Relaxed structures: AuSn4

Biaxial strain was applied to AuSn4 in the (010) plane. Positive strain is tensile. The atoms and the rest of the lattice relaxed, so that the only stress is the imposed one.

AuSn4 (Ccce), -0.8% biaxial strain in the (010) plane, relaxed in PBE (GPAW):
{"group": "Ccce", "origin": 2, "cell": {"a": 6.617, "b": 12.055, "c": 6.5}, "sites": [["Au", "4b", 0, 0.25, 0.75], ["Sn", "16i", 0.1656, 0.1185, 0.083]]}

AuSn4 (Ccce), +0.8% biaxial strain in the (010) plane, relaxed in PBE (GPAW):
{"group": "Ccce", "origin": 2, "cell": {"a": 6.724, "b": 11.82, "c": 6.605}, "sites": [["Au", "4b", 0, 0.25, 0.75], ["Sn", "16i", 0.1635, 0.1206, 0.0857]]}

AuSn4 (Ccce), +1.6% biaxial strain in the (010) plane, relaxed in PBE (GPAW):
{"group": "Ccce", "origin": 2, "cell": {"a": 6.777, "b": 11.727, "c": 6.658}, "sites": [["Au", "4b", 0, 0.25, 0.75], ["Sn", "16i", 0.1628, 0.1216, 0.0865]]}

AuSn4 (Ccce), +1.6% biaxial strain in the (010) plane, other dimensions held, relaxed in PBE (GPAW):
{"group": "Ccce", "origin": 2, "cell": {"a": 6.777, "b": 11.963, "c": 6.658}, "sites": [["Au", "4b", 0, 0.25, 0.75], ["Sn", "16i", 0.1649, 0.1215, 0.0859]]}
